Relaxed structures: InGaPSb

In InGaPSb, every P atom was replaced by N or As. Each began in the structure of InGaPSb, and the atoms and the lattice relaxed within its symmetry.

InGaAsSb (Pm), relaxed in PBEsol (VASP):
{"group": "Pm", "cell": {"a": 6.102, "b": 4.304, "c": 8.638, "beta": 90.04}, "sites": [["As", "1a", 0.2319, 0, 0.2622], ["As", "1a", 0.2661, 0, 0.7369], ["Ga", "1a", 0.0188, 0, 0.5072], ["Ga", "1b", 0.4856, 0.5, 0.7408], ["In", "1a", 0.0171, 0, 0.9922], ["In", "1b", 0.4823, 0.5, 0.2596], ["Sb", "1b", 0.73, 0.5, 0.9898], ["Sb", "1b", 0.7682, 0.5, 0.5113]]}

InGaAsSb (Pm), held on the lattice of InGaPSb, relaxed in PBEsol (VASP):
{"group": "Pm", "cell": {"a": 5.996, "b": 4.219, "c": 8.478, "beta": 90.07}, "sites": [["As", "1a", 0.2307, 0, 0.2619], ["As", "1a", 0.2671, 0, 0.736], ["Ga", "1a", 0.0187, 0, 0.507], ["Ga", "1b", 0.4844, 0.5, 0.7411], ["In", "1a", 0.0187, 0, 0.991], ["In", "1b", 0.4825, 0.5, 0.2605], ["Sb", "1b", 0.7293, 0.5, 0.9901], ["Sb", "1b", 0.7687, 0.5, 0.5124]]}
